Relaxed structures: Ba2Au4Ga3Sb

In Ba2Au4Ga3Sb, one Ba atom in 6 was replaced by K, Ca or La. All runs used one cell of 30 atoms, in which the atoms and the lattice relaxed.

Ba2Au4Ga3Sb (C222), relaxed in PBEsol:
{"group": "C222", "cell": {"a": 6.64, "b": 6.67, "c": 10.437}, "sites": [["Au", "2a", 0, 0, 0], ["Au", "2b", 0, 0.5, 0], ["Au", "4k", 0.25, 0.25, 0.3591], ["Ba", "4k", 0.25, 0.25, 0.7555], ["Ga", "2c", 0, 0.5, 0.5], ["Ga", "4k", 0.25, 0.25, 0.1128], ["Sb", "2d", 0, 0, 0.5]]}

Ba2Au4Ga3Sb (C222), relaxed in r2SCAN:
{"group": "C222", "cell": {"a": 6.764, "b": 6.772, "c": 10.436}, "sites": [["Au", "2a", 0, 0, 0], ["Au", "2b", 0, 0.5, 0], ["Au", "4k", 0.25, 0.25, 0.6423], ["Ba", "4k", 0.25, 0.25, 0.2452], ["Ga", "2c", 0, 0.5, 0.5], ["Ga", "4k", 0.25, 0.25, 0.8907], ["Sb", "2d", 0, 0, 0.5]]}

Ba2Au4Ga3Sb (C222), relaxed in HSE12s:
{"group": "C222", "cell": {"a": 6.782, "b": 6.803, "c": 10.465}, "sites": [["Au", "2a", 0, 0, 0], ["Au", "2b", 0, 0.5, 0], ["Au", "4k", 0.25, 0.25, 0.6428], ["Ba", "4k", 0.25, 0.25, 0.2467], ["Ga", "2c", 0, 0.5, 0.5], ["Ga", "4k", 0.25, 0.25, 0.8918], ["Sb", "2d", 0, 0, 0.5]]}

Ba2Au4Ga3Sb (C222), relaxed in HSE06:
{"group": "C222", "cell": {"a": 6.783, "b": 6.805, "c": 10.438}, "sites": [["Au", "2a", 0, 0, 0], ["Au", "2b", 0, 0.5, 0], ["Au", "4k", 0.25, 0.25, 0.6427], ["Ba", "4k", 0.25, 0.25, 0.2468], ["Ga", "2c", 0, 0.5, 0.5], ["Ga", "4k", 0.25, 0.25, 0.892], ["Sb", "2d", 0, 0, 0.5]]}

K substituting for Ba in Ba2Au4Ga3Sb (C222), 1 in 6, relaxed in PBEsol:
30
Lattice="-4.7289 -4.7195 0 0 0 -10.3478 4.7133 -9.4233 0" pbc="T T T"
Au 2.331 -11.784 -10.343
Au 2.372 -7.068 -10.343
Au -0.005 -4.714 -10.339
Ga -2.367 -9.43 -9.187
Ga 2.351 -9.426 -9.195
Ga -2.372 -4.718 -9.187
K -0.013 -11.786 -7.829
Ba -0.007 -7.072 -7.81
Ba -0.004 -2.357 -7.81
Au 2.351 -9.426 -6.632
Au -2.353 -4.732 -6.624
Au 2.343 -4.697 -6.624
Sb -0.01 -14.126 -5.199
Ga 2.329 -11.785 -5.188
Sb -0.016 -9.445 -5.199
Ga -2.37 -7.074 -5.174
Ga 2.374 -7.067 -5.188
Sb -0.005 -4.714 -5.157
Au -0.013 -11.786 -3.707
Au -0.007 -7.094 -3.713
Au -0.003 -2.334 -3.713
Ba 2.351 -9.426 -2.543
Ba -2.367 -4.714 -2.535
Ba 2.356 -4.714 -2.535
Ga -0.013 -11.786 -1.148
Ga 0 -7.079 -1.14
Ga -0.01 -2.349 -1.14
Au -0.012 -14.123 -0.002
Au -0.014 -9.449 -0.002
Au -2.37 -7.074 -0.009

K substituting for Ba in Ba2Au4Ga3Sb (C222), 1 in 6, relaxed in r2SCAN:
30
Lattice="-4.7953 -4.7876 0 0 0 -10.3188 4.8304 -9.6104 0" pbc="T T T"
Au 2.398 -12 -10.306
Au 2.455 -7.209 -10.306
Au 0.012 -4.799 -10.312
Ga -2.374 -9.596 -9.203
Ga 2.427 -9.604 -9.203
Ga -2.397 -4.791 -9.203
K 0.029 -11.998 -7.805
Ba 0.023 -7.202 -7.78
Ba 0 -2.397 -7.78
Au 2.427 -9.604 -6.629
Au -2.38 -4.816 -6.625
Au 2.404 -4.783 -6.625
Sb 0.039 -14.38 -5.186
Ga 2.391 -12.007 -5.186
Sb 0.019 -9.617 -5.186
Ga -2.386 -7.193 -5.164
Ga 2.463 -7.202 -5.186
Sb 0.012 -4.799 -5.144
Au 0.029 -11.998 -3.69
Au 0.011 -7.223 -3.68
Au 0.012 -2.376 -3.68
Ba 2.427 -9.604 -2.543
Ba -2.389 -4.789 -2.533
Ba 2.413 -4.81 -2.533
Ga 0.029 -11.998 -1.114
Ga 0.036 -7.216 -1.086
Ga -0.013 -2.382 -1.086
Au 0.038 -14.363 0.001
Au 0.021 -9.633 0.001
Au -2.386 -7.193 -0.012

K substituting for Ba in Ba2Au4Ga3Sb (C222), 1 in 6, relaxed in HSE06:
30
Lattice="-4.8058 -4.802 0 0 0 -10.3523 4.8433 -9.6416 0" pbc="T T T"
Au 2.404 -12.044 -10.342
Au 2.464 -7.227 -10.342
Au 0.013 -4.815 -10.346
Ga -2.382 -9.621 -9.24
Ga 2.434 -9.635 -9.249
Ga -2.399 -4.81 -9.24
K 0.031 -12.036 -7.815
Ba 0.026 -7.223 -7.789
Ba -0.001 -2.406 -7.789
Au -2.398 -9.59 -6.65
Au 2.434 -9.635 -6.661
Au -2.383 -4.841 -6.65
Sb 0.041 -14.437 -5.199
Ga 2.398 -12.047 -5.205
Sb 0.021 -9.636 -5.199
Ga -2.39 -7.216 -5.175
Ga 2.47 -7.224 -5.205
Sb 0.013 -4.815 -5.155
Au 0.031 -12.036 -3.704
Au 0.006 -7.242 -3.68
Au 0.019 -2.387 -3.68
Ba 2.434 -9.635 -2.567
Ba -2.397 -4.802 -2.555
Ba 2.422 -4.828 -2.555
Ga 0.031 -12.036 -1.119
Ga 0.038 -7.237 -1.077
Ga -0.013 -2.392 -1.077
Au 0.044 -14.408 -0.004
Au 0.018 -9.665 -0.004
Au -2.39 -7.216 -0.011

Ca substituting for Ba in Ba2Au4Ga3Sb (C222), 1 in 6, relaxed in PBEsol:
30
Lattice="-4.675 -4.6696 0 0 0 -10.4843 4.6485 -9.3126 0" pbc="T T T"
Au -0.049 -13.895 -10.427
Au 2.244 -11.631 -10.435
Au 0.005 -9.408 -10.427
Au 2.387 -7.003 -10.435
Ga -2.331 -9.336 -9.298
Ga -2.361 -4.655 -9.298
Ga 2.315 -9.317 -9.241
Ca -0.022 -11.652 -7.994
Ba -0.02 -6.995 -7.933
Ba 0.003 -2.327 -7.933
Au 2.341 -4.736 -6.754
Au -2.359 -4.586 -6.754
Au 2.315 -9.317 -6.714
Sb -0.023 -13.957 -5.283
Ga 2.28 -11.64 -5.255
Sb -0.022 -9.347 -5.283
Ga -2.346 -6.996 -5.269
Ga 2.351 -6.994 -5.255
Sb -0.009 -4.661 -5.261
Au -0.022 -11.652 -3.78
Au 0.005 -7.002 -3.74
Au -0.022 -2.319 -3.74
Ba 2.315 -9.317 -2.577
Ba -2.334 -4.673 -2.559
Ba 2.316 -4.648 -2.559
Ga -0.022 -11.652 -1.242
Ga 0.025 -7.048 -1.146
Ga -0.043 -2.274 -1.146
Au -2.346 -6.996 -0.005
Au -0.009 -4.661 -0.007

Ca substituting for Ba in Ba2Au4Ga3Sb (C222), 1 in 6, relaxed in r2SCAN:
30
Lattice="-4.7411 -4.7385 0 0 0 -10.4926 4.7226 -9.4585 0" pbc="T T T"
Au -0.048 -14.109 -10.428
Au 2.291 -11.803 -10.438
Au 0.017 -9.553 -10.428
Au 2.419 -7.12 -10.438
Ga -2.354 -9.487 -9.338
Ga 2.355 -9.462 -9.262
Ga -2.4 -4.716 -9.338
Ca -0.015 -11.831 -7.996
Ba -0.027 -7.103 -7.93
Ba 0.015 -2.362 -7.93
Au 2.389 -4.842 -6.776
Au -2.402 -4.623 -6.776
Au 2.355 -9.462 -6.721
Sb -0.017 -14.153 -5.294
Ga 2.305 -11.816 -5.263
Sb -0.014 -9.509 -5.294
Ga -2.377 -7.102 -5.271
Ga 2.405 -7.107 -5.263
Sb -0.006 -4.732 -5.277
Au -0.015 -11.831 -3.758
Au 0.016 -7.113 -3.739
Au -0.028 -2.352 -3.739
Ba 2.355 -9.462 -2.582
Ba -2.365 -4.743 -2.571
Ba 2.353 -4.722 -2.571
Ga -0.015 -11.831 -1.196
Ga 0.026 -7.156 -1.123
Ga -0.039 -2.309 -1.123
Au -2.377 -7.102 -0.007
Au -0.006 -4.732 -0.01

Ca substituting for Ba in Ba2Au4Ga3Sb (C222), 1 in 6, relaxed in HSE06:
30
Lattice="-4.7527 -4.7524 0 0 0 -10.4982 4.7505 -9.5026 0" pbc="T T T"
Au -0.031 -14.162 -10.438
Au 2.309 -11.858 -10.443
Au 0.028 -9.596 -10.438
Au 2.44 -7.148 -10.443
Ga -2.351 -9.516 -9.353
Ga -2.403 -4.74 -9.353
Ga 2.375 -9.503 -9.284
Ca -0.002 -11.879 -7.972
Ba -0.016 -7.129 -7.921
Ba 0.014 -2.375 -7.921
Au 2.402 -4.847 -6.778
Au -2.404 -4.657 -6.778
Au 2.375 -9.503 -6.732
Sb -0.004 -14.219 -5.295
Ga 2.334 -11.873 -5.263
Sb 0 -9.539 -5.295
Ga -2.377 -7.128 -5.275
Ga 2.415 -7.133 -5.263
Sb -0.001 -4.752 -5.278
Au -0.002 -11.879 -3.772
Au 0.028 -7.138 -3.734
Au -0.029 -2.365 -3.734
Ba 2.375 -9.503 -2.599
Ba -2.371 -4.76 -2.588
Ba 2.369 -4.743 -2.588
Ga -0.002 -11.879 -1.198
Ga 0.038 -7.188 -1.11
Ga -0.039 -2.315 -1.11
Au -2.377 -7.128 -0.008
Au -0.001 -4.752 -0.009

La substituting for Ba in Ba2Au4Ga3Sb (C222), 1 in 6, relaxed in PBEsol:
30
Lattice="-4.6568 -4.6611 0 0 0 -10.5176 4.6469 -9.3123 0" pbc="T T T"
Au 2.236 -11.592 -10.462
Au 0.048 -9.407 -10.467
Au 4.592 -9.221 -10.467
Au 2.404 -7.035 -10.462
Ga -2.289 -9.359 -9.342
Ga -2.374 -4.618 -9.342
Ga 2.32 -9.314 -9.207
Ba -0.018 -6.984 -7.98
Ba 0.011 -2.331 -7.98
La -0.008 -11.644 -7.929
Au 2.343 -4.739 -6.795
Au -2.349 -4.576 -6.795
Au 2.32 -9.314 -6.695
Ga 2.309 -11.643 -5.277
Sb -0.023 -9.311 -5.286
Ga -2.332 -6.988 -5.276
Ga 2.331 -6.985 -5.277
Sb -4.641 -4.665 -5.286
Sb -0.003 -4.658 -5.296
Au -0.008 -11.644 -3.844
Au 0.015 -6.97 -3.744
Au -0.022 -2.345 -3.744
Ba 2.32 -9.314 -2.603
Ba -2.327 -4.665 -2.551
Ba 2.32 -4.65 -2.551
Ga -0.008 -11.644 -1.292
Ga 0.055 -7.054 -1.156
Ga -0.061 -2.262 -1.156
Au -2.332 -6.988 -0.003
Au -0.003 -4.658 -0.014

La substituting for Ba in Ba2Au4Ga3Sb (C222), 1 in 6, relaxed in r2SCAN:
30
Lattice="-4.7176 -4.7258 0 0 0 -10.5799 4.6979 -9.4318 0" pbc="T T T"
Au 2.262 -11.736 -10.523
Au 0.05 -9.532 -10.527
Au 4.634 -9.338 -10.527
Au 2.423 -7.134 -10.523
Ga -2.315 -9.494 -9.423
Ga -2.415 -4.67 -9.423
Ga 2.342 -9.435 -9.267
La -0.016 -11.798 -7.976
Ba -0.031 -7.078 -8.024
Ba 0.018 -2.36 -8.024
Au 2.373 -4.832 -6.853
Au -2.387 -4.606 -6.853
Au 2.342 -9.435 -6.731
Ga 2.327 -11.793 -5.305
Sb -0.031 -9.442 -5.323
Ga -2.365 -7.082 -5.3
Ga 2.358 -7.077 -5.305
Sb -4.7 -4.722 -5.323
Sb -0.007 -4.719 -5.339
Au -0.016 -11.798 -3.858
Au 0.016 -7.059 -3.755
Au -0.029 -2.38 -3.755
Ba 2.342 -9.435 -2.623
Ba -2.358 -4.727 -2.571
Ba 2.345 -4.711 -2.571
Ga -0.016 -11.798 -1.272
Ga 0.048 -7.149 -1.143
Ga -0.061 -2.289 -1.143
Au -2.365 -7.082 -0.002
Au -0.007 -4.719 -0.013

La substituting for Ba in Ba2Au4Ga3Sb (C222), 1 in 6, relaxed in HSE12s:
30
Lattice="-4.7223 -4.7272 0 0 0 -10.6368 4.7123 -9.4444 0" pbc="T T T"
Au 2.271 -11.743 -10.58
Au 0.067 -9.542 -10.587
Au 4.639 -9.35 -10.587
Au -2.364 -7.087 -10.633
Au 2.434 -7.149 -10.58
Ga -2.301 -9.508 -9.48
Ga -2.428 -4.667 -9.48
Ga 2.353 -9.446 -9.308
Ba -0.02 -7.086 -8.059
Ba 0.014 -2.361 -8.059
La -0.008 -11.81 -7.992
Au 2.379 -4.828 -6.893
Au -2.386 -4.62 -6.893
Au 2.353 -9.446 -6.762
Sb -0.025 -9.455 -5.356
Sb -4.704 -4.72 -5.356
Sb -0.003 -4.724 -5.374
Ga 2.339 -11.814 -5.332
Ga -2.364 -7.087 -5.328
Ga 2.366 -7.078 -5.332
Au -0.008 -11.81 -3.88
Au 0.025 -7.062 -3.773
Au -0.032 -2.386 -3.773
Ba 2.353 -9.446 -2.658
Ba -2.367 -9.444 -2.596
Ba -2.362 -4.731 -2.596
Ga -0.008 -11.81 -1.28
Ga 0.057 -7.161 -1.143
Ga -0.064 -2.287 -1.143
Au -0.003 -4.724 -0.012

La substituting for Ba in Ba2Au4Ga3Sb (C222), 1 in 6, relaxed in HSE06:
30
Lattice="-4.7161 -4.7214 0 0 0 -10.6334 4.7068 -9.4335 0" pbc="T T T"
Au 2.256 -11.723 -10.576
Au 0.073 -9.544 -10.584
Au 4.627 -9.326 -10.584
Au -2.361 -7.079 -10.629
Au 2.444 -7.147 -10.576
Ga -2.293 -9.502 -9.479
Ga -2.429 -4.656 -9.479
Ga 2.35 -9.435 -9.292
Ba -0.02 -7.078 -8.063
Ba 0.014 -2.358 -8.063
La -0.008 -11.796 -7.98
Au 2.374 -4.825 -6.894
Au -2.38 -4.612 -6.894
Au 2.35 -9.435 -6.747
Sb -0.029 -9.434 -5.353
Sb -4.693 -4.724 -5.353
Sb -0.003 -4.718 -5.371
Ga -2.361 -7.079 -5.326
Ga 2.357 -7.067 -5.33
Ga -2.363 -2.37 -5.33
Au -0.008 -11.796 -3.9
Au 0.028 -7.051 -3.767
Au -0.034 -2.386 -3.767
Ba 2.35 -9.435 -2.661
Ba -2.362 -9.433 -2.589
Ba -2.36 -4.725 -2.589
Ga -0.008 -11.796 -1.302
Ga 0.066 -7.159 -1.137
Ga -0.072 -2.277 -1.137
Au -0.003 -4.718 -0.013
